Monoclinic Co2WCrO8 from first principles

This crystal was modelled from Co2WMoO8 (P2; itself made from CoMoO4 by substitution) by replacing Mo by Cr.

How was it computed?
The geometry is from PBE (VASP, 520 eV cutoff) under symmetry constraints. Values from the machine-learned potential SevenNet-l3i5 follow a separate relaxation.

Computing times, on virtual CPUs of a shared server
Method | k-points | One run
PBE (VASP) | 7×5×6 | 1.8 min on 12 CPUs
SevenNet-l3i5 | n/a | 1.3 s on 1 CPU
One run is the wall time to compute the 12-atom cell from scratch, at fixed geometry with those k-points, plus any analysis of its bands, orbitals and charges, which differs between methods.

Spin-orbit coupling is left out of the properties listed below, though the crystal holds W. The spins were started parallel, and another order may lie lower.

Where are the atoms?
The crystal is monoclinic, P2 (No. 3), with a = 4.369 Å, b = 5.418 Å, c = 4.880 Å, β = 91.0°. Its sites are O 2e (0.269, 0.381, 0.165), 2e (0.271, 0.614, 0.666), 2e (0.239, 0.122, 0.672), 2e (0.230, 0.876, 0.171); Co 1c (1/2, 0.630, 0), 1d (1/2, 0.359, 1/2); Cr 1a (0, 0.170, 0); W 1b (0, 0.855, 1/2). Cr has 6 O at 1.82 to 2.05 Å; Co has 6 O at 1.87 to 1.98 Å; W has 6 O at 1.91 to 1.97 Å.

What does the calculation predict?
Property | Method and value
Band gap (eV) | PBE gives 0.08
Formation energy (eV/atom) | PBE gives −1.566
Spin moment per atom (μB) | PBE gives 0.17
Volume per atom (Å³) | PBE gives 9.62, SevenNet-l3i5 gives 9.85
Bulk modulus (GPa) | SevenNet-l3i5 gives 212

The PBE gap is so narrow that the bands may be crossed or inverted.

What is known of its stability?
At 0 K, SevenNet-l3i5 finds no imaginary vibration at the zone centre.